Crystal record: RbVWO6 (Ima2)

The starting structure is that of KTaWO6 (Ima2), with Ta replaced by V, and K replaced by Rb.

VASP relaxed the atoms and the lattice in PBE+U, with PBE PAW potentials (O, V_pv, Rb_sv, W_sv), a 520 eV cutoff, Gaussian smearing of 0.05 eV, U = 3.25 eV on V d, U = 6.2 eV on W d and 4×4×4 k-points along the computed cell's own vectors. r2SCAN was run once at that geometry, with no U, from the same starting spins. The spins are collinear and spin–orbit coupling is left out, so no moment has an orbital part. An atom's moment is the part within a sphere round it, so the atoms' moments needn't add up to the cell's.

Computing times, on virtual CPUs of a shared Intel Xeon server
Method | k-points | Work | Runs | Total CPU time
PBE+U (VASP) | 4×4×4 | 1 cell of 18 atoms, relaxed | 4 | 58 min
r2SCAN (VASP) | 4×4×4 | 1 cell of 18 atoms, fixed geometry | 1 | 52 min
A total includes any relaxation, mostly from another method's geometry, and further runs for band edges, spin states, other properties or references, whose cells and meshes can differ.

A machine-learned potential finds that the relaxed structure, once disturbed, distorts and gains about 17 meV per atom or more. The atoms moved far, or the cell changed much in shape, as it relaxed. So its bonds may not be those of the starting structure. The PBE+U formation energy is against the pure elements, each relaxed by the same method but with no U on V or W. It includes the fitted corrections of Wang et al. (2021) that the Materials Project uses: −0.687 eV for each O, −1.700 eV for each V and −4.438 eV for each W. In a test on known compounds, such values lay typically 0.05 eV per atom from measured enthalpies, and over 0.18 in one case of ten. It doesn't show whether the crystal is stable against other compounds.

Property | Method and value
Net spin moment of the 18-atom cell | PBE+U gives 0.00 μB, r2SCAN gives 0.00 μB
Formation energy | PBE+U gives −2.322 eV/atom
Volume | PBE+U gives 14.94 Å³ per atom

In PBE+U the state given has no atom with a moment of 0.1 μB or more, and a gap at the computed k-points. Its spins started with sizes of 3 μB on V and 0.6 μB on W. The crystal was first relaxed from a start with parallel spins, and one other pattern of signs was then tried at that geometry. That ended with much the same moments as the first. An order that wasn't tried may lie lower. The relaxation kept the symmetry of the atoms and their starting spins. Any distortions of under 0.02 Å were then averaged out.

The crystal is orthorhombic (Ima2). Its 18-atom cell in fractional coordinates:
a, b, c = 7.267, 7.267, 7.267 Å; α, β, γ = 121.81°, 89.08°, 119.28°
O 0.9294 0.2302 0.1992
O 0.2977 0.2327 0.565
O 0.9225 0.8545 0.1837
O 0.2921 0.6112 0.5714
O 0.2921 0.2208 0.1809
O 0.9225 0.2387 0.5679
O 0.0309 0.7302 0.8008
O 0.6678 0.7327 0.435
O 0.0398 0.1112 0.8191
O 0.6708 0.3545 0.4321
O 0.6708 0.7387 0.8163
O 0.0398 0.7208 0.4286
V 0.9546 0.4546 0.5
V 0.9546 0.9546 0
Rb 0.3219 0.7111 0.1108
Rb 0.6003 0.2111 0.8892
W 0.463 0.476 0.487
W 0.989 0.976 0.513

Spin moments in μB, in the same order of atoms:
PBE+U: 0.00 0.00 0.00 0.00 0.00 0.00 0.00 0.00 0.00 0.00 0.00 0.00 0.00 0.00 0.00 0.00 0.00 0.00
r2SCAN: 0.00 0.00 0.00 0.00 0.00 0.00 0.00 0.00 0.00 0.00 0.00 0.00 0.00 0.00 0.00 0.00 0.00 0.00